Relaxed structures: Ag2CuSn

In Ag2CuSn, every Cu atom was replaced by Ni, Pd or Au. Each began in the structure of Ag2CuSn, and the atoms and the lattice relaxed within its symmetry.

Ag2CuSn (P3m1), unstable to distortion according to a learned potential, relaxed in r2SCAN (VASP):
{"group": "P3m1", "cell": {"a": 3.076, "c": 8.837}, "sites": [["Ag", "1a", 0, 0, 0.2613], ["Ag", "1b", "1/3", "2/3", 0.5173], ["Cu", "1a", 0, 0, 0.7423], ["Sn", "1b", "1/3", "2/3", 0.9791]]}

Ag2CuSn (P3m1), unstable to distortion according to a learned potential, relaxed in LDA (SIESTA):
{"group": "P3m1", "cell": {"a": 2.987, "c": 8.786}, "sites": [["Ag", "1a", 0, 0, 0.2621], ["Ag", "1b", "1/3", "2/3", 0.5159], ["Cu", "1a", 0, 0, 0.7399], ["Sn", "1b", "1/3", "2/3", 0.9821]]}

Ag2NiSn (P3m1), unstable to distortion according to a learned potential, relaxed in PBEsol (VASP):
{"group": "P3m1", "cell": {"a": 3.041, "c": 8.46}, "sites": [["Ag", "1a", 0, 0, 0.2541], ["Ag", "1b", "1/3", "2/3", 0.5197], ["Ni", "1a", 0, 0, 0.7541], ["Sn", "1b", "1/3", "2/3", 0.972]]}

Ag2NiSn (P3m1), unstable to distortion according to a learned potential, relaxed in LDA (SIESTA):
{"group": "P3m1", "cell": {"a": 3.003, "c": 8.425}, "sites": [["Ag", "1a", 0, 0, 0.2556], ["Ag", "1b", "1/3", "2/3", 0.5203], ["Ni", "1a", 0, 0, 0.7526], ["Sn", "1b", "1/3", "2/3", 0.9715]]}

Ag2PdSn (P3m1), relaxed in r2SCAN (VASP):
{"group": "P3m1", "cell": {"a": 3.116, "c": 8.858}, "sites": [["Ag", "1a", 0, 0, 0.2556], ["Ag", "1b", "1/3", "2/3", 0.5072], ["Pd", "1a", 0, 0, 0.7545], ["Sn", "1b", "1/3", "2/3", 0.9828]]}

Ag2PdSn (P3m1), relaxed in LDA (SIESTA):
{"group": "P3m1", "cell": {"a": 3.026, "c": 8.804}, "sites": [["Ag", "1a", 0, 0, 0.2571], ["Ag", "1b", "1/3", "2/3", 0.5069], ["Pd", "1a", 0, 0, 0.7512], ["Sn", "1b", "1/3", "2/3", 0.9849]]}

Ag2AuSn (P3m1), relaxed in r2SCAN (VASP):
{"group": "P3m1", "cell": {"a": 3.074, "c": 9.558}, "sites": [["Ag", "1a", 0, 0, 0.2664], ["Ag", "1b", "1/3", "2/3", 0.5007], ["Au", "1a", 0, 0, 0.7384], ["Sn", "1b", "1/3", "2/3", 0.9946]]}

Ag2AuSn (P3m1), relaxed in LDA (SIESTA):
{"group": "P3m1", "cell": {"a": 2.992, "c": 9.463}, "sites": [["Ag", "1a", 0, 0, 0.2651], ["Ag", "1b", "1/3", "2/3", 0.4987], ["Au", "1a", 0, 0, 0.7373], ["Sn", "1b", "1/3", "2/3", 0.9989]]}

Ag2AuSn (P3m1), held on the lattice of Ag2CuSn, relaxed in r2SCAN (VASP):
{"group": "P3m1", "cell": {"a": 3.076, "c": 8.838}, "sites": [["Ag", "1a", 0, 0, 0.26], ["Ag", "1b", "1/3", "2/3", 0.4997], ["Au", "1a", 0, 0, 0.7429], ["Sn", "1b", "1/3", "2/3", 0.9973]]}

Ag2AuSn (P3m1), held on the lattice of Ag2CuSn, relaxed in LDA (SIESTA):
{"group": "P3m1", "cell": {"a": 2.987, "c": 8.785}, "sites": [["Ag", "1a", 0, 0, 0.2607], ["Ag", "1b", "1/3", "2/3", 0.4981], ["Au", "1a", 0, 0, 0.7408], ["Sn", "1b", "1/3", "2/3", 0.0004]]}
